Crystal record: CdGePSb (P1)

CdGePSb was derived from CdGePAs (I212121) by replacing As by Sb, then rearranging the P and Sb atoms into a pattern of space group P1.

VASP relaxed the cell in r2SCAN, with PBE PAW potentials (P, Ge_d, Cd, Sb), a 500 eV cutoff, Gaussian smearing of 0.02 eV. That geometry also served for the hybrid HSE06 (VASP).

Computing times, on virtual CPUs of a shared AMD EPYC server
Method | k-points | One run
r2SCAN (VASP) | 4×4×3 | not given
r2SCAN (GPAW) | 4×4×3 | 25 min on 8 CPUs
HLE17 (VASP) | 4×4×3 | not given
PBE0 (VASP) | 2×2×2 | not given
HSE06 (VASP) | 2×2×2 | not given
One run is the wall time to compute the 16-atom cell from scratch, at fixed geometry with those k-points, plus any analysis of its bands, orbitals and charges, which differs between methods.

Spin-orbit coupling is left out of the properties listed below, though the crystal holds Sb. The formation energy's elemental references include orthorhombic P.

The crystal is triclinic, P1 (No. 1), with a = 7.203 Å, b = 7.208 Å, c = 8.609 Å, α = 88.6°, β = 89.8°, γ = 73.4°. Its sites are P (0.111, 0.896, 0.868), (0.145, 0.359, 0.617), (0.643, 0.852, 0.099), (0.106, 0.397, 0.144); Sb (0.615, 0.378, 0.366), (0.632, 0.363, 0.892), (0.133, 0.869, 0.384), (0.614, 0.884, 0.639); Ge (0.232, 0.014, 0.642), (0.763, 0.513, 0.126), (0.770, 0.987, 0.887), (0.235, 0.486, 0.378); Cd (0.778, 0.483, 0.626), (0.262, 0.016, 0.107), (0.225, 0.519, 0.878), (0.735, 0.982, 0.347).

Band gap (eV): r2SCAN gives 0.11, HSE06 gives 0.48
Formation energy (eV/atom): r2SCAN gives −0.041
Volume per atom (Å³): r2SCAN gives 26.77

The r2SCAN gap is so narrow that the bands may be crossed or inverted. PBE0 typically makes a semiconductor's gap 0.5 eV too wide. The hybrid PBE0 in the program VASP disagrees on the band gap, giving 1.13 eV.

At 0 K, the machine-learned potential MACE-MPA-0+D3(BJ) finds no imaginary vibration at the zone centre. In r2SCAN another ordering, of space group Cc, lies 20 meV/atom lower.